Relaxed structures: TaNbS5

In TaNbS5, every Nb atom was replaced by V or Sb. Each began in the structure of TaNbS5, and the atoms and the lattice relaxed within its symmetry.

TaVS5 (I4mm), held on the lattice of TaNbS5, spin-polarized, relaxed in PBE (VASP):
{"group": "I4mm", "cell": {"a": 6.498, "c": 11.43}, "sites": [["S", "2a", 0, 0, 0.9969], ["S", "8c", 0.2468, 0.2468, 0.752], ["Ta", "2a", 0, 0, 0.1968], ["V", "2a", 0, 0, 0.7982]]}
